Monoclinic BiAs3SeTe5 from first principles

This crystal was built from BiSb3SeTe5 (Cm; itself made from Sb2Te3 by substitution) by replacing Sb by As.

Method
PBE+D3(BJ): plane-wave DFT (our DFT code), gave the structure
HSE06+D3(BJ)-ATM: hybrid DFT (our DFT code), at the PBE+D3(BJ) geometry
LDA: plane-wave DFT (VASP), at the PBE+D3(BJ) geometry

Computing times, on virtual CPUs of a shared Intel Xeon (Granite Rapids) server
Method | k-points | One run
PBE+D3(BJ) (our DFT code) | 8×8×3 | 4.5 min on 2 CPUs
LDA (VASP) | 8×8×3 | not given
HSE06+D3(BJ)-ATM (our DFT code) | 5×5×2 | 8.5 min on 4 CPUs
One run is the wall time to compute the 10-atom cell from scratch, at fixed geometry with those k-points, plus any analysis of its bands, orbitals and charges, which differs between methods.

A machine-learned potential finds that this structure, once disturbed, distorts and gains at least 46 meV per atom. The HSE06+D3(BJ)-ATM k-mesh misses a band edge, which was reached by a step of 0.08 eV along the PBE+D3(BJ) bands. Spin-orbit coupling is left out of the properties listed below, though the crystal holds Bi and Te.

Properties
Band gap (eV): HSE06+D3(BJ)-ATM gives 0.44, LDA gives 0.00
Formation energy (eV/atom): PBE+D3(BJ) gives −0.040
Volume per atom (Å³): PBE+D3(BJ) gives 27.98

Structure
The crystal is monoclinic (Cm). Its primitive cell in extended XYZ format, in Å:
10
Lattice="7.2326 -2.029 -0.0672 7.2326 2.029 -0.0672 -0.9995 0 9.5439" pbc="T T T"
Se 5.225 0 0.251
As 13.89 0 1.956
As -0.367 0 7.44
As 3.2 0 1.628
Te 11.54 0 3.27
Te 1.866 0 5.952
Te 5.554 0 6.001
Te 7.871 0 3.408
Te 8.045 0 9.41
Bi 10.506 0 7.731

Bi has 2 Se at 3.00 and 3 Te at 2.98 to 3.08 Å.